Relaxed structures from a DFT study of interstitial Ag in BN (P63/mmc)

They can include metastable forms and reference structures, such as a clean host or a free molecule. Learned potentials proposed many of the starting structures, and made any amorphous part.

A periodic cell (AgB48N48, charge +1), relaxed in r2SCAN+rVV10 with forces of up to 0.10 eV/Å left:
97
Lattice="3.7508 -6.4965 6.5286 -7.5016 0 6.5286 -5.001 -8.662 0" pbc="T T T"
B -4.966 -7.244 1.531
N -4.975 -5.801 1.545
N -2.472 -1.47 1.478
B -1.217 -0.753 1.487
B -3.724 -5.077 1.633
N -3.726 -3.633 1.604
B -2.474 -2.915 1.597
N 0.026 -1.469 1.615
B -3.723 -9.412 1.656
N -3.726 -7.967 1.656
B -2.476 -7.244 1.709
N -2.476 -5.8 1.699
B -1.224 -5.077 1.707
N -1.226 -3.633 1.669
B 0.026 -2.913 1.658
B -3.77 -12.298 4.775
N -5.021 -11.574 4.79
N -2.517 -11.578 4.809
B -2.519 -10.134 4.819
N -3.771 -9.412 4.835
N -1.268 -9.414 4.832
B -1.27 -7.97 4.802
N -2.521 -7.248 4.813
N -0.018 -7.248 4.785
B -2.524 -5.805 4.81
B -0.02 -5.804 4.754
N -1.272 -5.08 4.775
N 1.234 -5.081 4.769
B -1.271 -3.636 4.798
B -5.021 -10.133 4.856
B -3.77 -7.97 4.867
N -3.774 -5.081 4.866
B -3.773 -3.638 4.892
N -5.023 -2.916 4.944
N -2.522 -2.914 4.869
B -7.52 -10.143 5.002
N -6.273 -9.411 4.979
N -5.022 -7.248 4.971
B -5.017 -5.803 4.97
B -6.272 -3.634 4.986
B -5.026 -1.479 5.029
B -6.255 -7.977 5.09
N -6.268 -5.08 5.067
N -8.772 -9.425 5.152
N -10.032 -7.248 5.244
B -7.506 -5.782 5.237
N -8.774 -5.074 5.186
B -8.779 -8 5.323
N -7.513 -7.249 5.295
B -3.69 -13.747 7.713
N 0.027 -5.809 7.694
B -1.25 -5.077 7.75
N -6.227 -12.287 7.829
N -3.714 -12.291 7.789
B -4.971 -11.553 7.835
N -2.462 -14.467 7.904
B 0.031 -7.264 7.886
N -2.477 -5.801 7.922
B -7.48 -11.569 8.02
B -2.461 -11.568 7.971
N -4.971 -10.129 8.01
N -2.472 -10.131 8.042
B -3.719 -9.405 8.049
N -1.221 -7.963 7.986
B -2.475 -7.247 7.996
N -7.47 -10.133 8.137
B -6.221 -9.407 8.122
B -1.221 -9.409 8.066
N -3.722 -7.964 8.09
B -3.726 -5.077 8.056
N -3.72 -3.635 8.086
N -9.974 -10.133 8.206
B -8.723 -9.414 8.211
N -8.726 -7.969 8.245
N -6.223 -7.967 8.201
B -7.474 -7.244 8.246
B -4.973 -7.243 8.152
N -7.473 -5.8 8.241
N -4.97 -5.8 8.155
B -6.221 -5.076 8.206
N -6.224 -3.633 8.199
B -4.973 -2.914 8.171
Ag -4.834 -13.495 9.767
B -5.018 -5.804 11.347
N -8.767 -13.743 11.431
B -8.773 -12.299 11.428
B -7.522 -10.131 11.438
N -6.269 -9.414 11.437
B -6.269 -7.97 11.357
B -3.772 -7.968 11.442
N -5.018 -7.247 11.364
N -7.522 -11.577 11.529
B -5.022 -10.126 11.542
N -3.771 -9.412 11.488
N -2.519 -7.246 11.519
B -7.534 -14.47 11.573
B -6.289 -12.284 11.715

A periodic cell (AgB48N48, net moment 1 μB), relaxed in r2SCAN+rVV10:
97
Lattice="3.7508 -6.4965 6.5286 -7.5016 0 6.5286 -5.001 -8.662 0" pbc="T T T"
B -1.214 -0.741 1.408
B -4.974 -7.236 1.539
N -3.721 -3.62 1.535
B -2.469 -2.9 1.503
N -4.975 -5.791 1.551
B -3.726 -5.064 1.619
N -1.224 -3.621 1.632
B 0.028 -2.902 1.64
N 0.025 -1.458 1.597
B -3.725 -9.399 1.684
N -3.731 -7.956 1.693
B -2.476 -7.233 1.733
N -2.478 -5.786 1.712
B -1.225 -5.066 1.703
N -0.014 -7.239 4.721
B -0.016 -5.792 4.718
N -1.271 -5.067 4.73
N 1.238 -5.068 4.717
B -3.769 -12.286 4.76
N -5.022 -11.562 4.8
N -2.516 -11.567 4.799
B -2.52 -10.123 4.811
N -1.268 -9.402 4.796
B -1.268 -7.958 4.758
N -2.522 -7.235 4.783
B -2.522 -5.79 4.782
B -1.273 -3.624 4.81
B -5.027 -10.12 4.905
N -3.773 -9.401 4.857
B -3.772 -7.957 4.874
N -3.774 -5.07 4.856
B -3.771 -3.628 4.936
N -2.52 -2.904 4.942
N -5.019 -7.236 5.001
B -5.022 -5.792 4.967
N -6.272 -5.072 5.043
B -6.27 -3.63 4.991
N -5.02 -2.908 5.019
N -6.273 -9.403 5.091
N -8.772 -5.074 5.12
N -6.267 -0.739 5.088
B -7.524 -10.136 5.156
B -6.261 -7.955 5.185
B -7.515 -5.791 5.207
B -5.019 -1.473 5.18
B -8.772 -7.96 5.338
N -8.771 -9.438 5.392
N -10.053 -7.221 5.374
N -7.491 -7.223 5.408
N 0.034 -5.786 7.445
B -3.703 -13.72 7.699
B 0.033 -7.247 7.688
B -1.232 -5.059 7.7
N -3.719 -12.279 7.83
N -1.223 -7.959 7.815
N 1.286 -7.96 7.844
N -2.478 -5.788 7.837
N -2.464 -14.454 7.863
N -6.225 -12.282 7.865
B -4.971 -11.559 7.92
B -2.474 -7.234 7.891
B -2.469 -11.564 7.99
N -2.469 -10.12 8.029
B -1.219 -9.398 7.978
B -3.721 -5.069 8.036
B -7.468 -11.565 8.076
N -4.968 -10.125 8.09
B -3.719 -9.4 8.063
N -3.715 -7.955 8.058
N -4.969 -5.791 8.146
N -3.717 -3.627 8.112
N -7.468 -10.128 8.221
B -6.218 -9.403 8.194
N -6.215 -7.959 8.245
B -4.967 -7.235 8.153
B -6.221 -5.069 8.209
N -6.222 -3.625 8.204
B -4.969 -2.904 8.202
N -9.976 -10.124 8.262
B -8.722 -9.402 8.266
N -8.725 -7.957 8.298
B -7.47 -7.235 8.269
N -7.474 -5.789 8.259
Ag -4.968 -14.471 9.718
B -6.263 -7.963 11.303
N -5.011 -7.238 11.336
B -5.013 -5.793 11.327
N -8.767 -13.734 11.449
B -8.769 -12.29 11.419
B -7.519 -10.126 11.387
N -6.266 -9.407 11.373
N -7.52 -11.566 11.495
B -5.019 -10.132 11.482
N -3.768 -9.405 11.473
B -3.762 -7.958 11.458
B -7.529 -14.449 11.667
B -6.282 -12.286 11.696

A periodic cell (AgB100N100, charge +1), relaxed in r2SCAN+rVV10:
201
Lattice="12.5026 0 0 6.2513 10.8276 0 0 0 13.0573" pbc="T T T"
Ag 18.028 10.378 0.003
N 6.252 0.722 1.629
B 5.001 1.445 1.629
N 5.001 2.887 1.617
N 7.502 2.886 1.629
B 3.752 3.609 1.639
B 6.25 3.609 1.619
N 3.751 5.053 1.648
N 6.25 5.054 1.636
N 8.75 5.052 1.619
N 11.251 5.051 1.637
N 13.753 5.052 1.643
B 10 5.774 1.627
B 12.502 5.774 1.635
N 9.999 7.219 1.629
N 12.502 7.218 1.624
B 11.251 7.94 1.626
N 11.251 9.385 1.623
B 12.501 10.107 1.641
N 3.749 0.722 1.667
B 2.507 1.447 1.739
B 7.498 1.444 1.671
N 2.5 2.886 1.679
N 10.001 2.885 1.729
B 8.748 3.609 1.651
B 11.25 3.612 1.716
B 13.755 3.611 1.697
B 5 5.772 1.685
B 7.5 5.772 1.652
B 15.003 5.773 1.664
N 7.499 7.219 1.729
N 15.003 7.219 1.71
B 8.753 7.938 1.71
B 13.75 7.939 1.679
N 13.753 9.384 1.698
B 10.005 10.107 1.681
N 8.751 0.721 1.787
N 12.502 2.887 1.774
N 4.999 7.218 1.798
B 16.246 7.93 1.845
N 8.751 9.384 1.766
B 14.989 10.105 1.837
N 1.254 0.724 1.885
B 9.986 1.454 1.861
B 12.512 1.462 1.932
B 6.253 7.921 1.866
B 7.523 10.106 1.93
N 11.248 0.728 2.03
N 6.255 9.377 2.032
N 16.238 9.376 1.994
B 17.479 10.094 2.151
B 3.753 0.722 4.921
B 6.252 0.722 4.91
N 2.502 1.444 4.938
N 5.002 1.444 4.904
N 7.502 1.444 4.92
B 2.502 2.889 4.927
B 5.002 2.888 4.906
B 7.502 2.888 4.911
B 10.002 2.89 4.938
B 12.504 2.89 4.948
N 3.751 3.609 4.91
N 6.252 3.609 4.9
N 8.752 3.609 4.913
N 11.254 3.61 4.93
N 13.754 3.61 4.926
B 3.751 5.052 4.918
B 6.252 5.052 4.913
B 8.753 5.053 4.906
B 11.253 5.054 4.907
B 13.753 5.053 4.914
N 5.002 5.774 4.925
N 7.502 5.774 4.91
N 10.003 5.774 4.897
N 12.504 5.774 4.9
N 15.003 5.774 4.916
B 7.504 7.216 4.933
B 10.004 7.217 4.902
B 12.502 7.218 4.9
B 15.002 7.216 4.934
N 8.753 7.939 4.922
N 11.253 7.94 4.892
N 13.753 7.939 4.915
B 8.755 9.382 4.939
B 11.253 9.383 4.903
B 13.752 9.383 4.927
N 10.003 10.106 4.916
N 12.503 10.105 4.906
B 1.254 0.723 4.966
B 8.75 0.723 4.952
B 11.253 0.725 4.983
N 10.002 1.444 4.964
N 12.504 1.444 4.97
B 5.001 7.215 4.954
N 6.252 7.939 4.962
N 16.253 7.939 4.959
B 6.255 9.381 4.982
B 16.25 9.381 4.976
N 7.503 10.106 4.966
N 15.003 10.106 4.959
N 17.504 10.105 4.972
N 1.249 0.723 8.079
N 3.749 0.722 8.126
N 6.249 0.722 8.142
N 8.749 0.722 8.104
N 11.25 0.723 8.07
B 2.5 1.445 8.106
B 4.999 1.445 8.139
B 7.497 1.445 8.128
B 9.997 1.446 8.086
B 12.502 1.447 8.074
N 2.499 2.888 8.121
N 4.999 2.888 8.144
N 7.499 2.888 8.141
N 9.999 2.889 8.109
N 12.501 2.889 8.1
B 3.749 3.61 8.133
B 6.248 3.609 8.142
B 8.748 3.61 8.129
B 11.25 3.611 8.111
B 13.752 3.611 8.116
N 3.748 5.053 8.129
N 6.249 5.053 8.133
N 8.749 5.053 8.139
N 11.25 5.053 8.135
N 13.751 5.053 8.13
B 4.998 5.773 8.116
B 7.499 5.774 8.124
B 10 5.775 8.136
B 12.5 5.775 8.135
B 15.001 5.774 8.124
N 4.998 7.218 8.091
N 7.499 7.218 8.104
N 10 7.219 8.136
N 12.5 7.218 8.14
N 15 7.218 8.115
B 6.249 7.937 8.078
B 8.75 7.939 8.108
B 11.25 7.94 8.137
B 13.749 7.94 8.121
B 16.249 7.938 8.087
N 6.249 9.384 8.066
N 8.75 9.384 8.098
N 11.25 9.384 8.139
N 13.75 9.384 8.119
N 16.25 9.384 8.075
B 7.502 10.106 8.071
B 10.001 10.106 8.12
B 12.499 10.106 8.131
B 14.997 10.106 8.091
B 17.5 10.105 8.058
N 17.499 10.104 10.941
B 11.243 0.753 11.012
B 6.274 9.36 11
B 1.264 0.73 11.141
N 12.507 1.452 11.108
B 16.23 9.371 11.111
N 7.512 10.105 11.104
N 9.996 1.45 11.174
B 5 7.21 11.231
N 6.255 7.931 11.152
N 16.253 7.939 11.225
N 15.002 10.106 11.242
B 8.745 0.725 11.255
N 2.5 1.443 11.299
B 10 2.895 11.302
B 12.504 2.898 11.264
N 11.253 3.609 11.332
B 7.508 7.212 11.289
B 15 7.216 11.337
N 8.752 7.94 11.33
B 8.762 9.38 11.267
B 3.753 0.721 11.363
B 6.252 0.721 11.409
N 5.001 1.442 11.424
N 7.504 1.442 11.38
B 2.502 2.89 11.352
B 5.002 2.887 11.419
B 7.502 2.888 11.402
N 3.75 3.609 11.405
N 6.252 3.609 11.428
N 8.753 3.609 11.397
N 13.753 3.609 11.352
B 3.751 5.053 11.384
B 6.252 5.052 11.388
B 8.753 5.053 11.409
B 11.253 5.055 11.398
B 13.753 5.055 11.392
N 5.002 5.776 11.353
N 7.502 5.775 11.387
N 10.003 5.775 11.422
N 12.503 5.775 11.413
N 15.004 5.776 11.388
B 10.004 7.218 11.402
B 12.503 7.218 11.415
N 11.253 7.94 11.426
N 13.754 7.941 11.381
B 11.254 9.383 11.41
B 13.75 9.382 11.352
N 10.002 10.105 11.369
N 12.504 10.105 11.415

A periodic cell (AgB100N100, charge -1), relaxed in r2SCAN+rVV10:
201
Lattice="12.5026 0 0 6.2513 10.8276 0 0 0 13.0573" pbc="T T T"
N 6.284 0.722 1.62
N 8.785 0.721 1.615
N 11.286 0.721 1.65
B 5.033 1.444 1.642
B 7.534 1.444 1.627
B 10.036 1.443 1.634
N 2.533 2.887 1.638
N 10.036 2.887 1.646
N 12.536 2.887 1.636
B 13.785 3.609 1.638
N 13.785 5.053 1.634
N 12.535 7.219 1.648
N 15.036 7.217 1.647
B 13.786 7.939 1.635
N 13.785 9.383 1.617
B 12.534 10.105 1.632
B 15.037 10.104 1.627
N 1.284 0.721 1.68
N 3.784 0.721 1.656
B 2.533 1.443 1.662
B 12.537 1.442 1.659
N 5.034 2.888 1.651
N 7.535 2.887 1.659
B 3.783 3.609 1.658
B 6.285 3.611 1.689
B 8.785 3.61 1.689
B 11.286 3.609 1.652
N 3.784 5.052 1.674
N 6.284 5.052 1.744
N 8.785 5.051 1.739
N 11.285 5.053 1.671
B 5.035 5.774 1.735
B 10.034 5.774 1.729
B 12.534 5.775 1.653
B 15.036 5.773 1.654
N 5.032 7.217 1.747
N 10.035 7.218 1.741
B 11.283 7.939 1.693
B 16.287 7.938 1.694
N 6.283 9.385 1.748
N 8.784 9.385 1.748
N 11.285 9.384 1.664
N 16.286 9.382 1.661
B 7.533 10.104 1.738
B 10.033 10.104 1.695
B 17.537 10.104 1.693
B 7.534 5.775 1.781
N 7.533 7.218 1.79
B 6.284 7.939 1.786
B 8.783 7.939 1.784
B 3.737 0.717 4.835
B 6.237 0.719 4.841
N 4.987 1.441 4.834
N 7.487 1.438 4.84
B 4.99 2.886 4.836
B 7.487 2.884 4.823
B 9.984 2.885 4.844
N 6.237 3.602 4.808
N 8.737 3.6 4.813
B 12.487 7.218 4.843
B 14.99 7.217 4.85
N 11.244 7.94 4.807
N 13.739 7.938 4.85
N 16.234 7.94 4.825
B 11.238 9.381 4.819
B 16.239 9.381 4.841
N 9.993 10.107 4.804
N 12.49 10.104 4.84
N 17.484 10.106 4.827
B 1.236 0.711 4.864
B 8.737 0.719 4.852
B 11.237 0.716 4.852
N 2.486 1.441 4.855
N 9.987 1.44 4.852
N 12.488 1.441 4.87
B 2.488 2.884 4.87
B 12.486 2.884 4.88
N 3.737 3.606 4.854
N 11.237 3.606 4.866
N 13.738 3.606 4.886
B 3.744 5.054 4.862
B 6.252 5.055 4.863
B 8.723 5.054 4.864
B 11.231 5.054 4.864
B 13.738 5.051 4.876
N 4.988 5.773 4.866
N 7.488 5.756 4.918
N 9.987 5.773 4.86
N 12.488 5.772 4.864
N 14.989 5.772 4.863
B 4.998 7.226 4.875
B 9.979 7.226 4.855
N 6.224 7.946 4.931
N 8.753 7.946 4.903
B 6.234 9.367 4.876
B 8.742 9.367 4.856
B 13.738 9.382 4.852
N 7.487 10.102 4.866
N 14.987 10.104 4.853
B 7.494 7.217 5.342
N 7.526 7.22 7.019
B 7.532 5.84 7.762
B 6.34 7.909 7.782
B 8.727 7.91 7.759
N 8.774 9.388 7.849
N 6.277 5.062 7.856
N 8.789 5.062 7.853
B 5.027 5.773 7.906
B 10.04 5.773 7.898
N 5.036 7.212 7.876
N 10.031 7.211 7.85
N 6.292 9.387 7.871
B 7.533 10.114 7.902
B 6.285 3.63 8.004
B 8.782 3.631 8.014
B 11.266 7.934 8.012
B 16.303 7.934 8.03
B 10.018 10.097 8.003
B 17.552 10.096 8.032
N 1.282 0.728 8.06
N 3.78 0.72 8.089
N 6.284 0.724 8.131
N 8.785 0.725 8.148
N 11.287 0.72 8.119
B 2.531 1.444 8.098
B 5.031 1.447 8.111
B 10.037 1.447 8.136
B 12.536 1.445 8.116
B 7.535 1.453 8.121
N 2.533 2.889 8.146
N 5.035 2.893 8.088
N 7.534 2.897 8.063
N 10.032 2.894 8.113
B 3.783 3.612 8.097
B 11.284 3.613 8.116
N 3.779 5.052 8.059
N 11.288 5.053 8.065
B 12.533 5.776 8.113
B 15.036 5.776 8.112
N 12.53 7.219 8.108
N 15.039 7.219 8.115
B 13.785 7.94 8.134
N 11.277 9.382 8.064
N 13.785 9.385 8.147
N 16.292 9.382 8.088
B 12.528 10.104 8.121
B 15.042 10.104 8.14
N 12.534 2.89 8.163
B 13.785 3.611 8.157
N 13.785 5.055 8.16
Ag 7.552 7.216 9.654
B 6.232 0.721 11.415
B 8.735 0.722 11.403
B 11.236 0.719 11.445
N 2.482 1.442 11.448
N 4.982 1.443 11.423
N 7.483 1.445 11.416
N 9.986 1.443 11.409
N 12.486 1.441 11.439
B 2.483 2.887 11.42
B 9.983 2.888 11.445
B 12.485 2.886 11.412
N 3.734 3.61 11.443
N 11.233 3.609 11.437
N 13.735 3.609 11.41
B 13.735 5.053 11.413
N 12.482 5.774 11.44
N 14.987 5.774 11.437
B 14.987 7.217 11.446
N 13.735 7.939 11.413
B 13.735 9.383 11.408
N 12.482 10.104 11.42
N 14.987 10.104 11.411
B 1.233 0.718 11.496
B 3.731 0.72 11.46
B 4.984 2.888 11.453
B 7.483 2.888 11.489
N 6.234 3.612 11.528
N 8.733 3.611 11.527
B 3.735 5.054 11.49
B 11.232 5.053 11.493
B 12.483 7.217 11.453
N 11.232 7.938 11.536
N 16.239 7.938 11.521
B 11.233 9.382 11.498
B 16.237 9.382 11.483
N 9.981 10.103 11.54
N 17.489 10.102 11.523
N 4.984 5.774 11.625
N 9.984 5.773 11.636
N 7.484 10.104 11.637
B 6.231 5.047 11.684
B 8.736 5.046 11.689
B 4.978 7.218 11.68
B 9.991 7.217 11.695
B 6.23 9.386 11.684
B 8.737 9.387 11.696
N 7.483 5.76 11.876
N 6.221 7.945 11.872
N 8.746 7.946 11.886
B 7.482 7.217 11.952

A periodic cell (AgB100N100, net moment 1 μB), relaxed in r2SCAN+rVV10:
201
Lattice="12.5026 0 0 6.2513 10.8276 0 0 0 13.0573" pbc="T T T"
B 5.002 1.444 1.647
N 5.003 2.889 1.636
B 6.253 3.611 1.649
N 8.753 5.054 1.642
N 11.253 5.053 1.642
B 10.003 5.776 1.638
B 12.504 5.776 1.642
N 10.001 7.22 1.64
N 12.504 7.22 1.642
B 11.253 7.942 1.638
N 11.254 9.386 1.642
N 3.749 0.723 1.672
N 6.255 0.723 1.671
B 2.496 1.442 1.733
B 7.508 1.442 1.732
N 2.5 2.887 1.677
N 7.505 2.887 1.674
B 3.751 3.611 1.653
B 8.754 3.61 1.69
B 11.253 3.61 1.734
B 13.753 3.61 1.694
N 3.753 5.056 1.68
N 6.252 5.057 1.674
N 13.755 5.055 1.651
B 5.003 5.782 1.735
B 7.503 5.778 1.688
B 15.005 5.777 1.697
B 8.753 7.942 1.731
B 13.753 7.941 1.735
B 10.003 10.107 1.688
B 12.505 10.107 1.686
N 10.003 2.889 1.78
N 12.505 2.89 1.78
N 7.503 7.219 1.777
N 15.003 7.219 1.784
N 8.755 9.386 1.776
N 13.753 9.385 1.776
N 1.249 0.722 1.886
N 8.756 0.723 1.886
N 5.004 7.223 1.887
B 10.005 1.455 1.962
B 12.503 1.456 1.961
B 6.263 7.938 1.96
B 16.246 7.936 1.964
B 7.512 10.101 1.958
B 14.994 10.102 1.961
B 17.503 10.106 2.098
N 11.255 0.756 2.164
N 6.282 9.37 2.161
N 16.222 9.367 2.168
B 3.755 0.723 4.927
B 6.255 0.724 4.927
N 2.506 1.446 4.95
N 5.004 1.446 4.915
N 7.504 1.446 4.947
B 2.505 2.89 4.934
B 5.005 2.889 4.917
B 7.505 2.89 4.93
N 3.755 3.611 4.921
N 6.254 3.611 4.918
N 8.755 3.611 4.93
N 11.256 3.611 4.942
N 13.757 3.612 4.934
B 3.755 5.054 4.935
B 6.255 5.054 4.931
B 8.755 5.054 4.917
B 11.256 5.054 4.914
B 13.757 5.055 4.923
N 7.505 5.777 4.928
N 10.005 5.776 4.905
N 12.506 5.776 4.911
N 15.007 5.776 4.935
B 10.006 7.22 4.908
B 12.507 7.22 4.912
N 8.756 7.942 4.935
N 11.256 7.941 4.902
N 13.757 7.942 4.94
B 11.257 9.385 4.913
N 10.007 10.107 4.925
N 12.506 10.108 4.925
B 1.255 0.724 4.99
B 8.754 0.725 4.988
B 11.256 0.724 5.013
N 10.004 1.446 5.004
N 12.508 1.447 5.007
B 10.006 2.888 4.958
B 12.507 2.889 4.961
N 5.005 5.774 4.952
B 5.005 7.218 4.991
B 7.505 7.22 4.954
B 15.007 7.219 4.961
N 6.254 7.94 5.004
N 16.257 7.939 5.007
B 6.255 9.386 5.012
B 8.756 9.386 4.954
B 13.756 9.386 4.954
B 16.256 9.385 5.013
N 7.507 10.108 5.002
N 15.004 10.109 5.004
N 17.507 10.107 5.037
N 11.254 0.726 8.025
N 6.254 9.384 8.024
N 16.252 9.384 8.026
B 17.504 10.107 8.021
N 1.252 0.723 8.071
N 3.752 0.723 8.139
N 6.252 0.724 8.138
N 8.752 0.724 8.074
B 2.501 1.446 8.113
B 5.003 1.445 8.147
B 7.502 1.446 8.116
B 10.002 1.446 8.058
B 12.504 1.446 8.056
N 2.502 2.889 8.129
N 7.502 2.889 8.135
N 10.003 2.89 8.097
N 12.504 2.89 8.091
B 3.752 3.611 8.14
B 6.252 3.611 8.143
B 8.753 3.611 8.124
B 11.253 3.612 8.105
B 13.754 3.612 8.117
N 3.752 5.055 8.129
N 6.253 5.054 8.132
N 8.753 5.055 8.139
N 11.253 5.055 8.133
N 13.754 5.055 8.127
B 5.002 5.776 8.111
B 7.503 5.776 8.124
B 10.003 5.777 8.136
B 12.503 5.776 8.131
B 15.004 5.776 8.118
N 5.002 7.219 8.071
N 7.504 7.219 8.095
N 10.004 7.22 8.136
N 12.504 7.219 8.132
N 15.003 7.219 8.095
B 6.253 7.941 8.057
B 8.754 7.941 8.109
B 11.254 7.941 8.138
B 13.753 7.941 8.105
B 16.253 7.94 8.058
N 8.755 9.385 8.098
N 11.254 9.385 8.143
N 13.753 9.385 8.096
B 7.504 10.106 8.058
B 10.004 10.107 8.132
B 12.504 10.107 8.127
B 15.002 10.107 8.059
N 5.002 2.889 8.151
N 17.506 10.107 10.742
B 11.257 0.738 10.973
B 6.269 9.381 10.972
B 16.242 9.378 10.973
N 10.003 1.449 11.105
N 12.51 1.452 11.106
N 6.257 7.939 11.102
N 16.255 7.936 11.1
N 7.513 10.108 11.106
N 14.999 10.109 11.103
B 1.258 0.727 11.169
B 8.75 0.728 11.167
B 5.006 7.215 11.162
N 2.501 1.444 11.325
N 7.507 1.445 11.326
B 10.005 2.888 11.272
B 12.506 2.89 11.27
N 11.255 3.609 11.322
N 5.005 5.78 11.32
B 7.504 7.221 11.27
B 15.007 7.221 11.267
N 8.753 7.943 11.322
N 13.758 7.944 11.323
B 8.757 9.386 11.272
B 13.756 9.386 11.272
B 3.753 0.724 11.374
B 6.255 0.724 11.374
N 5.004 1.445 11.414
B 2.502 2.889 11.37
B 5.005 2.89 11.415
B 7.507 2.889 11.373
N 3.753 3.611 11.409
N 6.256 3.612 11.413
N 8.758 3.61 11.368
N 13.755 3.611 11.362
B 3.755 5.056 11.367
B 6.255 5.057 11.372
B 8.754 5.055 11.393
B 11.255 5.054 11.392
B 13.757 5.056 11.386
N 7.504 5.78 11.367
N 10.004 5.776 11.408
N 12.506 5.777 11.404
N 15.008 5.779 11.361
B 10.004 7.221 11.392
B 12.507 7.221 11.392
N 11.255 7.942 11.407
B 11.256 9.386 11.395
N 10.004 10.108 11.369
N 12.508 10.108 11.37
Ag 17.491 10.1 13.008

A periodic cell (AgB100N100, charge +1), relaxed in r2SCAN+rVV10:
201
Lattice="12.5026 0 0 6.2513 10.8276 0 0 0 13.0573" pbc="T T T"
N 1.26 0.717 1.558
N 3.761 0.717 1.584
N 6.261 0.718 1.636
N 8.761 0.718 1.623
N 11.261 0.717 1.568
B 2.513 1.44 1.558
B 5.012 1.44 1.611
B 7.511 1.44 1.636
B 10.009 1.44 1.597
B 12.509 1.44 1.551
N 2.511 2.884 1.57
N 5.012 2.884 1.619
N 7.511 2.883 1.648
N 10.011 2.884 1.611
N 12.512 2.884 1.567
B 3.763 3.606 1.593
B 6.262 3.606 1.637
B 8.76 3.605 1.637
B 11.259 3.607 1.591
B 13.762 3.608 1.568
N 3.761 5.049 1.612
N 6.261 5.049 1.644
N 8.762 5.048 1.65
N 11.261 5.049 1.619
N 13.762 5.05 1.594
B 5.011 5.771 1.625
B 7.512 5.77 1.642
B 10.011 5.771 1.635
B 12.511 5.771 1.613
B 15.013 5.771 1.607
N 5.011 7.214 1.619
N 7.511 7.214 1.626
N 10.012 7.214 1.639
N 12.512 7.214 1.636
N 15.013 7.214 1.622
B 6.261 7.934 1.605
B 8.762 7.934 1.617
B 11.262 7.936 1.633
B 13.762 7.936 1.63
B 16.263 7.936 1.614
N 6.261 9.379 1.577
N 8.762 9.379 1.587
N 11.262 9.38 1.628
N 13.762 9.38 1.636
N 16.263 9.38 1.606
B 7.511 10.097 1.563
B 10.013 10.1 1.595
B 12.512 10.101 1.633
B 15.012 10.101 1.62
B 17.512 10.1 1.578
B 1.243 0.699 4.433
N 2.498 1.451 4.522
N 12.483 1.451 4.499
B 2.504 2.913 4.588
B 12.477 2.916 4.574
N 13.742 3.625 4.616
N 7.491 10.099 4.59
B 3.755 0.723 4.7
B 11.224 0.721 4.671
N 11.239 3.619 4.747
B 6.236 9.382 4.717
B 8.746 9.382 4.735
N 17.493 10.113 4.749
N 4.988 1.451 4.825
N 9.992 1.451 4.802
B 4.993 2.896 4.825
B 9.987 2.896 4.816
N 3.74 3.618 4.753
B 3.74 5.066 4.829
B 11.24 5.066 4.84
B 13.742 5.072 4.772
N 14.991 5.783 4.84
N 6.24 7.949 4.839
N 9.99 10.114 4.778
B 6.241 0.728 4.897
B 8.739 0.728 4.883
N 7.491 1.451 4.923
B 7.49 2.895 4.915
N 6.238 3.616 4.908
N 8.743 3.616 4.91
B 6.24 5.061 4.907
B 8.741 5.061 4.914
N 4.988 5.783 4.891
N 7.49 5.783 4.921
N 9.992 5.782 4.914
N 12.492 5.782 4.854
B 4.989 7.226 4.875
B 7.49 7.225 4.873
B 9.992 7.226 4.903
B 12.492 7.229 4.903
B 14.992 7.229 4.888
N 8.74 7.949 4.86
N 11.241 7.949 4.916
N 13.742 7.948 4.915
N 16.242 7.949 4.884
B 11.243 9.391 4.88
B 13.742 9.392 4.917
B 16.24 9.39 4.851
N 12.49 10.114 4.913
N 14.993 10.114 4.897
Ag 1.148 1.594 6.54
N 6.261 0.718 8.181
N 8.764 0.717 8.199
B 7.512 1.439 8.177
N 7.513 2.882 8.165
B 6.264 3.605 8.187
B 8.761 3.605 8.189
N 6.262 5.048 8.172
N 8.763 5.048 8.162
N 11.264 5.047 8.239
B 5.014 5.77 8.199
B 7.512 5.769 8.167
B 10.011 5.77 8.178
B 12.512 5.772 8.246
N 5.013 7.214 8.193
N 7.512 7.215 8.188
N 10.012 7.214 8.163
N 12.514 7.212 8.172
N 15.015 7.212 8.188
B 6.262 7.932 8.23
B 8.762 7.932 8.211
B 11.263 7.935 8.172
B 13.764 7.935 8.172
B 16.265 7.934 8.197
N 11.261 9.38 8.19
N 13.764 9.379 8.156
N 16.266 9.379 8.223
B 12.514 10.101 8.176
B 15.013 10.1 8.194
B 5.019 1.44 8.275
B 10.004 1.439 8.304
N 5.011 2.882 8.255
N 10.014 2.882 8.27
B 3.771 3.611 8.335
B 11.253 3.612 8.346
N 3.762 5.048 8.252
N 13.764 5.049 8.322
B 15.017 5.772 8.255
N 6.262 9.379 8.331
N 8.763 9.379 8.31
B 10.018 10.096 8.304
B 17.509 10.095 8.34
N 3.768 0.715 8.389
N 11.253 0.713 8.436
B 7.513 10.077 8.437
N 2.518 2.889 8.498
N 12.508 2.89 8.519
B 13.766 3.624 8.485
N 1.263 0.707 8.621
B 2.541 1.438 8.563
B 12.483 1.437 8.6
N 7.491 1.451 11.449
N 7.491 5.782 11.448
N 9.991 5.782 11.449
N 11.242 7.948 11.443
N 13.742 7.948 11.443
B 13.742 9.392 11.444
N 12.492 10.113 11.445
B 1.24 0.727 11.53
B 3.744 0.728 11.505
B 6.242 0.729 11.459
B 8.74 0.729 11.462
B 11.238 0.728 11.506
N 2.491 1.451 11.522
N 4.991 1.451 11.479
N 9.99 1.451 11.482
N 12.491 1.451 11.52
B 2.492 2.897 11.521
B 4.992 2.895 11.482
B 7.491 2.895 11.454
B 9.99 2.895 11.478
B 12.491 2.897 11.52
N 3.741 3.617 11.498
N 6.241 3.616 11.458
N 8.741 3.617 11.453
N 11.241 3.618 11.492
N 13.742 3.618 11.515
B 3.74 5.062 11.48
B 6.241 5.06 11.456
B 8.741 5.061 11.45
B 11.241 5.062 11.471
B 13.742 5.063 11.49
N 4.99 5.782 11.461
N 12.492 5.783 11.468
N 14.992 5.783 11.472
B 4.99 7.226 11.463
B 7.491 7.225 11.462
B 9.992 7.226 11.453
B 12.492 7.227 11.451
B 14.992 7.227 11.457
N 6.24 7.947 11.469
N 8.741 7.947 11.462
N 16.242 7.948 11.457
B 6.239 9.389 11.496
B 8.743 9.389 11.489
B 11.243 9.391 11.458
B 16.241 9.391 11.466
N 7.491 10.112 11.511
N 9.992 10.113 11.482
N 14.992 10.113 11.451
N 17.492 10.113 11.489
